Relaxed structures: Ru15SSi16

A second S atom was put on Ru sites at different distances from the first, in S-doped RuSi. All runs used one cell of 32 atoms, in which the atoms and the lattice relaxed.

Ru15SSi16 (R3), relaxed in r2SCAN:
{"group": "R3", "cell": {"a": 13.241, "c": 8.283}, "sites": [["Ru", "9b", 0.0429, 0.7012, 0.7061], ["Ru", "9b", 0.0498, 0.2085, 0.6972], ["Ru", "9b", 0.1279, 0.0044, 0.3718], ["Ru", "9b", 0.1642, 0.338, 0.2109], ["Ru", "9b", 0.1755, 0.4721, 0.6941], ["S", "3a", 0, 0, 0.9629], ["Si", "3a", 0, 0, 0.5989], ["Si", "9b", 0.0204, 0.3867, 0.1323], ["Si", "9b", 0.0213, 0.8722, 0.1637], ["Si", "9b", 0.0303, 0.8083, 0.4741], ["Si", "9b", 0.1665, 0.3345, 0.9154], ["Si", "9b", 0.1925, 0.1399, 0.7805]]}

Ru15SSi16 (R3), relaxed in PBEsol:
{"group": "R3", "cell": {"a": 13.201, "c": 8.242}, "sites": [["Ru", "9b", 0.0442, 0.7011, 0.7042], ["Ru", "9b", 0.0494, 0.2072, 0.6972], ["Ru", "9b", 0.1283, 0.0054, 0.3717], ["Ru", "9b", 0.1642, 0.3376, 0.2126], ["Ru", "9b", 0.1731, 0.471, 0.6945], ["S", "3a", 0, 0, 0.9576], ["Si", "3a", 0, 0, 0.6002], ["Si", "9b", 0.0199, 0.3861, 0.1329], ["Si", "9b", 0.0211, 0.8733, 0.1617], ["Si", "9b", 0.0305, 0.8085, 0.473], ["Si", "9b", 0.1661, 0.3342, 0.916], ["Si", "9b", 0.1922, 0.7185, 0.4504]]}

Ru15SSi16 (R3), relaxed in r2SCAN+D3(BJ)-ATM:
{"group": "R3", "cell": {"a": 13.201, "c": 8.258}, "sites": [["Ru", "9b", 0.0434, 0.701, 0.7054], ["Ru", "9b", 0.05, 0.2083, 0.697], ["Ru", "9b", 0.1282, 0.005, 0.3717], ["Ru", "9b", 0.1642, 0.3379, 0.2117], ["Ru", "9b", 0.1748, 0.4719, 0.6939], ["S", "3a", 0, 0, 0.9624], ["Si", "3a", 0, 0, 0.5997], ["Si", "9b", 0.0201, 0.3864, 0.1324], ["Si", "9b", 0.021, 0.8722, 0.1637], ["Si", "9b", 0.0304, 0.8085, 0.4737], ["Si", "9b", 0.1665, 0.3345, 0.9157], ["Si", "9b", 0.1928, 0.1402, 0.7808]]}

Ru7SSi8 (P1), far pair, relaxed in r2SCAN:
32
Lattice="4.8426 4.7111 4.7349 -4.8625 4.7622 -4.763 -4.7256 4.7344 4.5983" pbc="T T T"
Si -5.052 5.315 -1.968
Ru -2.879 4.226 -1.878
Ru -1.772 6.65 -0.745
Si -4.386 7.538 -0.572
Ru -1.664 1.789 -0.478
Si -2.305 8.978 0.349
Si -1.928 4.308 0.407
Ru -4.108 5.339 0.406
Si -6.686 9.227 0.39
Ru 0.448 5.188 0.603
Ru -5.282 7.656 1.598
Ru -0.49 7.866 1.657
Si 1.823 1.932 1.833
Si -2.742 6.737 1.826
Ru -0.47 2.933 1.907
Si -2.518 11.263 1.892
Si 1.977 6.711 1.978
Ru -2.946 8.975 2.698
Ru 1.827 4.292 2.848
Si -0.431 5.214 2.826
Ru -3.068 4.162 2.941
Si -5.204 9.635 2.853
Ru -1.862 6.673 4.093
Si 0.326 7.713 4.142
Ru -1.805 11.188 4.185
Si -4.217 7.588 4.293
Si -4.088 12.004 4.286
S -4.637 4.915 4.636
Si -1.981 8.939 5.061
Ru 0.517 5.599 5.336
S -0.075 7.311 6.898
Si -0.661 9.966 6.988

Ru7SSi8 (P1), far pair, relaxed in PBEsol:
32
Lattice="4.7897 4.6856 4.7311 -4.8127 4.7415 -4.7606 -4.6881 4.7123 4.6056" pbc="T T T"
Si -5.053 5.274 -1.974
Ru -2.857 4.226 -1.897
Ru -1.76 6.62 -0.74
Si -4.335 7.513 -0.565
Ru -1.678 1.794 -0.469
Si -1.922 4.282 0.401
Ru -4.104 5.293 0.392
Si -2.257 8.928 0.354
Si -6.64 9.14 0.375
Ru 0.465 5.173 0.597
Ru -5.211 7.605 1.627
Ru -0.503 7.771 1.683
Si 1.806 1.901 1.826
Ru -0.47 2.931 1.905
Si -2.754 6.68 1.855
Si -2.539 11.241 1.896
Si 1.962 6.673 1.979
Ru -2.892 8.945 2.729
Ru 1.829 4.266 2.843
Si -0.428 5.199 2.819
Si -5.153 9.61 2.84
Ru -3.079 4.164 2.905
Ru -1.855 6.63 4.112
Si 0.348 7.653 4.147
Ru -1.806 11.187 4.181
Si -4.183 7.547 4.285
Si -4.092 11.973 4.279
S -4.57 4.929 4.689
Si -1.909 8.913 5.074
Ru 0.511 5.537 5.323
S -0.139 7.282 6.848
Si -0.609 9.896 7.054

Ru7SSi8 (P1), far pair, relaxed in r2SCAN+D3(BJ)-ATM:
32
Lattice="4.8196 4.6929 4.725 -4.8402 4.7456 -4.7538 -4.7063 4.717 4.591" pbc="T T T"
Si -5.045 5.293 -1.965
Ru -2.869 4.219 -1.884
Ru -1.769 6.626 -0.738
Si -4.36 7.515 -0.569
Ru -1.668 1.788 -0.473
Si -1.926 4.288 0.404
Ru -4.104 5.31 0.4
Si -2.293 8.942 0.35
Si -6.657 9.181 0.383
Ru 0.453 5.172 0.601
Ru -5.246 7.623 1.606
Ru -0.492 7.82 1.66
Si 1.811 1.917 1.826
Si -2.741 6.706 1.827
Ru -0.469 2.926 1.901
Si -2.517 11.229 1.888
Si 1.971 6.686 1.972
Ru -2.921 8.951 2.702
Ru 1.824 4.276 2.842
Si -0.432 5.197 2.819
Si -5.179 9.603 2.849
Ru -3.062 4.152 2.922
Ru -1.859 6.646 4.088
Si 0.33 7.678 4.131
Ru -1.799 11.17 4.179
Si -4.199 7.561 4.282
Si -4.078 11.966 4.274
S -4.615 4.9 4.635
Si -1.951 8.911 5.056
Ru 0.513 5.568 5.32
S -0.087 7.28 6.878
Si -0.648 9.924 6.991
